Relaxed structures: ZrMoCN

In ZrMoCN, every Zr atom was replaced by Ti or Hf. Each began in the structure of ZrMoCN, and the atoms and the lattice relaxed within its symmetry.

ZrMoCN (P3m1), unstable to distortion according to a learned potential, relaxed in rev-vdW-DF2 (CP2K):
{"group": "P3m1", "cell": {"a": 3.06, "c": 5.762}, "sites": [["C", "1a", 0, 0, 0.7719], ["Mo", "1c", "2/3", "1/3", 0.9966], ["N", "1b", "1/3", "2/3", 0.2351], ["Zr", "1c", "2/3", "1/3", 0.4964]]}

TiMoCN (P3m1), relaxed in r2SCAN (VASP):
{"group": "P3m1", "cell": {"a": 2.961, "c": 5.427}, "sites": [["C", "1a", 0, 0, 0.7484], ["Mo", "1c", "2/3", "1/3", 0.9926], ["N", "1b", "1/3", "2/3", 0.2635], ["Ti", "1c", "2/3", "1/3", 0.4954]]}

TiMoCN (P3m1), relaxed in PBEsol (VASP):
{"group": "P3m1", "cell": {"a": 2.914, "c": 5.463}, "sites": [["C", "1a", 0, 0, 0.7492], ["Mo", "1c", "2/3", "1/3", 0.996], ["N", "1b", "1/3", "2/3", 0.259], ["Ti", "1c", "2/3", "1/3", 0.4959]]}

TiMoCN (P3m1), relaxed in rev-vdW-DF2 (CP2K):
{"group": "P3m1", "cell": {"a": 2.943, "c": 5.491}, "sites": [["C", "1a", 0, 0, 0.7476], ["Mo", "1c", "2/3", "1/3", 0.9952], ["N", "1b", "1/3", "2/3", 0.2615], ["Ti", "1c", "2/3", "1/3", 0.4958]]}

HfMoCN (P3m1), unstable to distortion according to a learned potential, relaxed in PBEsol (VASP):
{"group": "P3m1", "cell": {"a": 3.024, "c": 5.646}, "sites": [["C", "1a", 0, 0, 0.765], ["Hf", "1c", "2/3", "1/3", 0.4959], ["Mo", "1c", "2/3", "1/3", 0.9946], ["N", "1b", "1/3", "2/3", 0.2445]]}

HfMoCN (P3m1), unstable to distortion according to a learned potential, relaxed in rev-vdW-DF2 (CP2K):
{"group": "P3m1", "cell": {"a": 3.078, "c": 5.608}, "sites": [["C", "1a", 0, 0, 0.7611], ["Hf", "1c", "2/3", "1/3", 0.4944], ["Mo", "1c", "2/3", "1/3", 0.9906], ["N", "1b", "1/3", "2/3", 0.254]]}

TiMoCN (P3m1), held on the lattice of ZrMoCN, relaxed in r2SCAN (VASP):
{"group": "P3m1", "cell": {"a": 3.099, "c": 5.63}, "sites": [["C", "1a", 0, 0, 0.7556], ["Mo", "1c", "2/3", "1/3", 0.9771], ["N", "1b", "1/3", "2/3", 0.2808], ["Ti", "1c", "2/3", "1/3", 0.4864]]}

TiMoCN (P3m1), held on the lattice of ZrMoCN, relaxed in PBEsol (VASP):
{"group": "P3m1", "cell": {"a": 3.025, "c": 5.731}, "sites": [["C", "1a", 0, 0, 0.7546], ["Mo", "1c", "2/3", "1/3", 0.9913], ["N", "1b", "1/3", "2/3", 0.2613], ["Ti", "1c", "2/3", "1/3", 0.4928]]}

TiMoCN (P3m1), held on the lattice of ZrMoCN, relaxed in rev-vdW-DF2 (CP2K):
{"group": "P3m1", "cell": {"a": 3.06, "c": 5.762}, "sites": [["C", "1a", 0, 0, 0.7529], ["Mo", "1c", "2/3", "1/3", 0.987], ["N", "1b", "1/3", "2/3", 0.2695], ["Ti", "1c", "2/3", "1/3", 0.4906]]}
